CsMnCrF6 (Imma)

The starting structure is Materials Project mp-1228863.

VASP relaxed the atoms and the lattice in PBE+U, with PBE PAW potentials (F, Cr_pv, Mn_pv, Cs_sv), a 520 eV cutoff, Gaussian smearing of 0.05 eV, U = 3.7 eV on Cr d, U = 3.9 eV on Mn d and 4×4×4 k-points along the computed cell's own vectors. r2SCAN was run once at that geometry, with no U, from the same starting spins. Its potential for Cr has the 3p shell in the core. The spins are collinear and spin–orbit coupling is left out, so no moment has an orbital part. An atom's moment is the part within a sphere round it, so the atoms' moments needn't add up to the cell's. In a test, such moments on V to Ni lay typically 0.2 to 0.4 μB from measured ordered moments. In a test, a search of spin orders like the one below ended with antiparallel spins for three in four known antiferromagnets, and with parallel ones for seven in eight ferromagnets.

Computing times, on virtual CPUs of a shared server
Method | k-points | Work | Runs | Total CPU time
PBE+U (VASP) | 4×4×4 | 1 cell of 18 atoms, relaxed | 4 | 3 h
r2SCAN (VASP) | 4×4×4 | 1 cell of 18 atoms, fixed geometry | 1 | 1.7 h
A total includes any relaxation, mostly from another method's geometry, and further runs for band edges, spin states, other properties or references, whose cells and meshes can differ.

The PBE+U formation energy is against the pure elements, each relaxed by the same method but with no U on Cr or Mn. It includes the fitted corrections of Wang et al. (2021) that the Materials Project uses: −0.462 eV for each F, −1.999 eV for each Cr and −1.668 eV for each Mn. In a test on known compounds, such values lay typically 0.05 eV per atom from measured enthalpies, and over 0.18 in one case of ten. It doesn't show whether the crystal is stable against other compounds.

The crystal is orthorhombic, Imma (No. 74), with a = 7.542 Å, b = 7.628 Å, c = 10.780 Å. These and the sites are of the conventional cell, and the computed one has 18 atoms.

Element | Site | Position | Spin moment in PBE+U (μB) | Spin moment in r2SCAN (μB)
F | 4e | 0, 1/4, 0.3030 | 0.00 | 0.01
F | 4e | 0, 3/4, 0.0813 | 0.04 | 0.06
F | 16j | 0.2089, 0.0683, 0.1274 | 0.02 | 0.03
Cr | 4c | 1/4, 1/4, 1/4 | 2.95 | 2.93
Mn | 4a | 0, 0, 0 | 4.67 | 4.60
Cs | 4e | 0, 1/4, 0.6277 | 0.00 | 0.00

Net spin moment of the 18-atom cell: PBE+U gives 16.00 μB, r2SCAN gives 16.00 μB
Formation energy: PBE+U gives −3.096 eV/atom
Volume: PBE+U gives 17.23 Å³ per atom

In PBE+U the state given has parallel spins, and a gap at the computed k-points. Its spins started with sizes of 4 μB on Cr and 5 μB on Mn. The crystal was first relaxed from a start with parallel spins, and two other patterns of signs were then tried at that geometry. The first state is the one given. The nearest other had antiparallel spins that cancel, and lay within 1 meV per atom of Cr or Mn of it, above or below. So small a difference leaves the true order open. The relaxation kept the symmetry of the atoms and their starting spins. Any distortions of under 0.02 Å were then averaged out.